Relaxed structures: Hf3TaS2Se6

In Hf3TaS2Se6, a fraction x of the Se atoms was replaced by Te. Every composition used one cell of 12 atoms with 6 of these sites, and the atoms and the lattice relaxed.

Hf3TaS2Se6 (P2/m), relaxed in rVV10 (our DFT code):
{"group": "P2/m", "cell": {"a": 8.853, "b": 3.686, "c": 8.897, "beta": 92.28}, "sites": [["Hf", "1e", 0.5, 0.5, 0], ["Hf", "2m", 0.2483, 0, 0.2483], ["S", "2m", 0.2979, 0, 0.967], ["Se", "2m", 0.2102, 0, 0.5501], ["Se", "2n", 0.0285, 0.5, 0.205], ["Se", "2n", 0.4657, 0.5, 0.2999], ["Ta", "1f", 0, 0.5, 0.5]]}

Hf3TaS2Se6 (P2/m), relaxed in HSE06+D3(BJ) (our DFT code):
{"group": "P2/m", "cell": {"a": 8.574, "b": 3.589, "c": 8.615, "beta": 93.04}, "sites": [["Hf", "1e", 0.5, 0.5, 0], ["Hf", "2m", 0.2474, 0, 0.2493], ["S", "2m", 0.2932, 0, 0.9627], ["Se", "2m", 0.2129, 0, 0.5543], ["Se", "2n", 0.0238, 0.5, 0.2017], ["Se", "2n", 0.4689, 0.5, 0.3035], ["Ta", "1f", 0, 0.5, 0.5]]}

Hf3TaS2Se6 (P2/m), relaxed in LDA (SIESTA):
{"group": "P2/m", "cell": {"a": 8.584, "b": 3.579, "c": 8.624, "beta": 92.42}, "sites": [["Hf", "1e", 0.5, 0.5, 0], ["Hf", "2m", 0.2492, 0, 0.2477], ["S", "2m", 0.2948, 0, 0.9638], ["Se", "2m", 0.2143, 0, 0.5533], ["Se", "2n", 0.0262, 0.5, 0.2016], ["Se", "2n", 0.4694, 0.5, 0.3028], ["Ta", "1f", 0, 0.5, 0.5]]}

Hf3TaS2TeSe5 (Pm), relaxed in rVV10 (our DFT code):
{"group": "Pm", "cell": {"a": 8.921, "b": 3.712, "c": 9.097, "beta": 91.22}, "sites": [["Hf", "1a", 0.2391, 0, 0.2444], ["Hf", "1a", 0.7527, 0, 0.7515], ["Hf", "1b", 0.4975, 0.5, 0.9925], ["S", "1a", 0.2968, 0, 0.9702], ["S", "1a", 0.6977, 0, 0.0249], ["Se", "1a", 0.2077, 0, 0.5451], ["Se", "1a", 0.7943, 0, 0.4567], ["Se", "1b", 0.0246, 0.5, 0.2102], ["Se", "1b", 0.5371, 0.5, 0.7017], ["Se", "1b", 0.9697, 0.5, 0.7912], ["Ta", "1b", 0.002, 0.5, 0.5015], ["Te", "1b", 0.4809, 0.5, 0.31]]}

Hf3TaS2TeSe5 (Pm), relaxed in HSE06+D3(BJ) (our DFT code):
{"group": "Pm", "cell": {"a": 8.627, "b": 3.614, "c": 8.783, "beta": 92.15}, "sites": [["Hf", "1a", 0.2383, 0, 0.2449], ["Hf", "1a", 0.754, 0, 0.7514], ["Hf", "1b", 0.497, 0.5, 0.9929], ["S", "1a", 0.2915, 0, 0.9646], ["S", "1a", 0.7024, 0, 0.0304], ["Se", "1a", 0.2112, 0, 0.5495], ["Se", "1a", 0.7914, 0, 0.4524], ["Se", "1b", 0.0188, 0.5, 0.2062], ["Se", "1b", 0.5343, 0.5, 0.6978], ["Se", "1b", 0.9751, 0.5, 0.795], ["Ta", "1b", 0.0025, 0.5, 0.501], ["Te", "1b", 0.4836, 0.5, 0.3139]]}

Hf3TaS2Te3Se3 (Pm), relaxed in rVV10 (our DFT code):
{"group": "Pm", "cell": {"a": 8.957, "b": 3.737, "c": 9.466, "beta": 90.15}, "sites": [["Hf", "1a", 0.2566, 0, 0.2504], ["Hf", "1a", 0.7532, 0, 0.7533], ["Hf", "1b", 0.502, 0.5, 0.0064], ["S", "1a", 0.3048, 0, 0.9841], ["S", "1a", 0.6993, 0, 0.0202], ["Se", "1a", 0.2062, 0, 0.5314], ["Se", "1a", 0.7924, 0, 0.4677], ["Se", "1b", 0.468, 0.5, 0.2906], ["Ta", "1b", 0.9983, 0.5, 0.4986], ["Te", "1b", 0.0116, 0.5, 0.1989], ["Te", "1b", 0.5132, 0.5, 0.6972], ["Te", "1b", 0.9944, 0.5, 0.8011]]}

Hf3TaS2Te3Se3 (Pm), relaxed in HSE06+D3(BJ) (our DFT code):
{"group": "Pm", "cell": {"a": 8.666, "b": 3.641, "c": 9.088, "beta": 91.09}, "sites": [["Hf", "1a", 0.2555, 0, 0.2523], ["Hf", "1a", 0.7536, 0, 0.7512], ["Hf", "1b", 0.5028, 0.5, 0.0064], ["S", "1a", 0.3009, 0, 0.9789], ["S", "1a", 0.7046, 0, 0.0258], ["Se", "1a", 0.2078, 0, 0.5383], ["Se", "1a", 0.7894, 0, 0.4602], ["Se", "1b", 0.4715, 0.5, 0.2961], ["Ta", "1b", 0.9973, 0.5, 0.4989], ["Te", "1b", 0.0087, 0.5, 0.194], ["Te", "1b", 0.5099, 0.5, 0.6921], ["Te", "1b", 0.9978, 0.5, 0.8057]]}

Hf3TaS2Te3Se3 (Pm), relaxed in LDA (SIESTA):
{"group": "Pm", "cell": {"a": 8.705, "b": 3.608, "c": 9.137, "beta": 90.28}, "sites": [["Hf", "1a", 0.2568, 0, 0.2495], ["Hf", "1a", 0.7527, 0, 0.7539], ["Hf", "1b", 0.5021, 0.5, 0.0066], ["S", "1a", 0.3015, 0, 0.9797], ["S", "1a", 0.703, 0, 0.0243], ["Se", "1a", 0.2105, 0, 0.5355], ["Se", "1a", 0.7879, 0, 0.4636], ["Se", "1b", 0.471, 0.5, 0.2944], ["Ta", "1b", 0.9986, 0.5, 0.4984], ["Te", "1b", 0.0089, 0.5, 0.1952], ["Te", "1b", 0.5105, 0.5, 0.6941], ["Te", "1b", 0.9965, 0.5, 0.8048]]}

Hf3TaS2Te5Se (Pm), relaxed in rVV10 (our DFT code):
{"group": "Pm", "cell": {"a": 9.191, "b": 3.792, "c": 9.605, "beta": 90.34}, "sites": [["Hf", "1a", 0.2493, 0, 0.7625], ["Hf", "1a", 0.7514, 0, 0.2464], ["Hf", "1b", 0.5018, 0.5, 0.0041], ["S", "1a", 0.3077, 0, 0.0202], ["S", "1a", 0.6916, 0, 0.9856], ["Se", "1a", 0.7947, 0, 0.5286], ["Ta", "1b", 0.9892, 0.5, 0.4957], ["Te", "1a", 0.2159, 0, 0.4572], ["Te", "1b", 0.0126, 0.5, 0.7954], ["Te", "1b", 0.4812, 0.5, 0.7025], ["Te", "1b", 0.5211, 0.5, 0.3048], ["Te", "1b", 0.9834, 0.5, 0.197]]}

Hf3TaS2Te5Se (Pm), relaxed in HSE06+D3(BJ) (our DFT code):
{"group": "Pm", "cell": {"a": 8.848, "b": 3.68, "c": 9.209, "beta": 90.64}, "sites": [["Hf", "1a", 0.2464, 0, 0.2482], ["Hf", "1a", 0.7531, 0, 0.759], ["Hf", "1b", 0.4991, 0.5, 0.0029], ["S", "1a", 0.3028, 0, 0.9795], ["S", "1a", 0.6983, 0, 0.0256], ["Se", "1a", 0.2093, 0, 0.5358], ["Ta", "1b", 0.0094, 0.5, 0.4983], ["Te", "1a", 0.7798, 0, 0.4497], ["Te", "1b", 0.0105, 0.5, 0.1932], ["Te", "1b", 0.4818, 0.5, 0.3095], ["Te", "1b", 0.5156, 0.5, 0.6963], ["Te", "1b", 0.9939, 0.5, 0.802]]}

Hf3TaS2Te6 (P2/m), relaxed in rVV10 (our DFT code):
{"group": "P2/m", "cell": {"a": 9.404, "b": 3.819, "c": 9.553, "beta": 90.26}, "sites": [["Hf", "1e", 0.5, 0.5, 0], ["Hf", "2m", 0.2514, 0, 0.7614], ["S", "2m", 0.3127, 0, 0.0204], ["Ta", "1f", 0, 0.5, 0.5], ["Te", "2m", 0.2166, 0, 0.4535], ["Te", "2n", 0.0233, 0.5, 0.8008], ["Te", "2n", 0.4753, 0.5, 0.6985]]}

Hf3TaS2Te6 (P2/m), relaxed in HSE06+D3(BJ) (our DFT code):
{"group": "P2/m", "cell": {"a": 9.014, "b": 3.699, "c": 9.166, "beta": 90.83}, "sites": [["Hf", "1e", 0.5, 0.5, 0], ["Hf", "2m", 0.248, 0, 0.2412], ["S", "2m", 0.3059, 0, 0.9737], ["Ta", "1f", 0, 0.5, 0.5], ["Te", "2m", 0.2219, 0, 0.5534], ["Te", "2n", 0.0147, 0.5, 0.194], ["Te", "2n", 0.4785, 0.5, 0.3067]]}

Hf3TaS2Te6 (P2/m), relaxed in LDA (SIESTA):
{"group": "P2/m", "cell": {"a": 9.101, "b": 3.689, "c": 9.219, "beta": 90.42}, "sites": [["Hf", "1e", 0.5, 0.5, 0], ["Hf", "2m", 0.251, 0, 0.7603], ["S", "2m", 0.3092, 0, 0.0242], ["Ta", "1f", 0, 0.5, 0.5], ["Te", "2m", 0.2203, 0, 0.449], ["Te", "2n", 0.0203, 0.5, 0.8047], ["Te", "2n", 0.4775, 0.5, 0.6953]]}
